Relaxed structures: K2SnHfSe4

In K2SnHfSe4, a fraction x of the Se atoms was replaced by Te. Every composition used one cell of 8 atoms with 4 of these sites, and the atoms and the lattice relaxed.

K2SnHfSe4 (P2/m), relaxed in mBEEF (VASP):
{"group": "P2/m", "cell": {"a": 7.38, "b": 4.092, "c": 7.87, "beta": 106.66}, "sites": [["Hf", "1f", 0, 0.5, 0.5], ["K", "1a", 0, 0, 0], ["K", "1e", 0.5, 0.5, 0], ["Se", "2m", 0.2092, 0, 0.6937], ["Se", "2n", 0.2343, 0.5, 0.3001], ["Sn", "1g", 0.5, 0, 0.5]]}

K2SnHfTeSe3 (Pm), relaxed in PBEsol (our DFT code):
{"group": "Pm", "cell": {"a": 7.438, "b": 4.126, "c": 7.931, "beta": 107.76}, "sites": [["Hf", "1b", 0.9959, 0.5, 0.4857], ["K", "1a", 0.983, 0, 0.995], ["K", "1b", 0.5043, 0.5, 0.0333], ["Se", "1a", 0.7957, 0, 0.3039], ["Se", "1b", 0.2251, 0.5, 0.2927], ["Se", "1b", 0.76, 0.5, 0.6839], ["Sn", "1a", 0.5035, 0, 0.4944], ["Te", "1a", 0.2324, 0, 0.711]]}

K2SnHfTeSe3 (Pm), relaxed in mBEEF (VASP):
{"group": "Pm", "cell": {"a": 7.526, "b": 4.183, "c": 8.072, "beta": 108.01}, "sites": [["Hf", "1b", 0.9982, 0.5, 0.4817], ["K", "1a", 0.982, 0, 0.994], ["K", "1b", 0.4999, 0.5, 0.0372], ["Se", "1a", 0.7982, 0, 0.3058], ["Se", "1b", 0.2205, 0.5, 0.2948], ["Se", "1b", 0.7624, 0.5, 0.6805], ["Sn", "1a", 0.5081, 0, 0.4996], ["Te", "1a", 0.2306, 0, 0.7065]]}

K2SnHfTe2Se2 (P2/m), relaxed in PBEsol (our DFT code):
{"group": "P2/m", "cell": {"a": 7.55, "b": 4.123, "c": 8.12, "beta": 104.57}, "sites": [["Hf", "1f", 0, 0.5, 0.5], ["K", "1a", 0, 0, 0], ["K", "1e", 0.5, 0.5, 0], ["Se", "2m", 0.2017, 0, 0.6796], ["Sn", "1g", 0.5, 0, 0.5], ["Te", "2n", 0.245, 0.5, 0.2846]]}

K2SnHfTe2Se2 (P2/m), relaxed in mBEEF (VASP):
{"group": "P2/m", "cell": {"a": 7.631, "b": 4.177, "c": 8.224, "beta": 104.59}, "sites": [["Hf", "1f", 0, 0.5, 0.5], ["K", "1a", 0, 0, 0], ["K", "1e", 0.5, 0.5, 0], ["Se", "2m", 0.1986, 0, 0.6777], ["Sn", "1g", 0.5, 0, 0.5], ["Te", "2n", 0.2449, 0.5, 0.2886]]}

K2SnHfTe3Se (Pm), relaxed in PBEsol (our DFT code):
{"group": "Pm", "cell": {"a": 7.668, "b": 4.212, "c": 8.19, "beta": 105.5}, "sites": [["Hf", "1b", 0.0086, 0.5, 0.5152], ["K", "1a", 0.0116, 0, 0.9991], ["K", "1b", 0.4876, 0.5, 0.9842], ["Se", "1a", 0.1981, 0, 0.6817], ["Sn", "1a", 0.5006, 0, 0.5021], ["Te", "1a", 0.783, 0, 0.3039], ["Te", "1b", 0.2482, 0.5, 0.2966], ["Te", "1b", 0.7623, 0.5, 0.7172]]}

K2SnHfTe3Se (Pm), relaxed in mBEEF (VASP):
{"group": "Pm", "cell": {"a": 7.746, "b": 4.275, "c": 8.312, "beta": 105.67}, "sites": [["Hf", "1b", 0.0088, 0.5, 0.5169], ["K", "1a", 0.0107, 0, 0.9993], ["K", "1b", 0.4882, 0.5, 0.9833], ["Se", "1a", 0.1948, 0, 0.6806], ["Sn", "1a", 0.5012, 0, 0.4994], ["Te", "1a", 0.7852, 0, 0.3077], ["Te", "1b", 0.248, 0.5, 0.3004], ["Te", "1b", 0.7632, 0.5, 0.7124]]}

K2SnHfTe4 (P2/m), relaxed in PBEsol (our DFT code):
{"group": "P2/m", "cell": {"a": 7.738, "b": 4.298, "c": 8.326, "beta": 106.36}, "sites": [["Hf", "1f", 0, 0.5, 0.5], ["K", "1a", 0, 0, 0], ["K", "1e", 0.5, 0.5, 0], ["Sn", "1g", 0.5, 0, 0.5], ["Te", "2m", 0.2164, 0, 0.6973], ["Te", "2n", 0.2419, 0.5, 0.2957]]}

K2SnHfTe4 (P2/m), relaxed in mBEEF (VASP):
{"group": "P2/m", "cell": {"a": 7.825, "b": 4.383, "c": 8.437, "beta": 106.51}, "sites": [["Hf", "1f", 0, 0.5, 0.5], ["K", "1a", 0, 0, 0], ["K", "1e", 0.5, 0.5, 0], ["Sn", "1g", 0.5, 0, 0.5], ["Te", "2m", 0.2135, 0, 0.6938], ["Te", "2n", 0.2411, 0.5, 0.3]]}
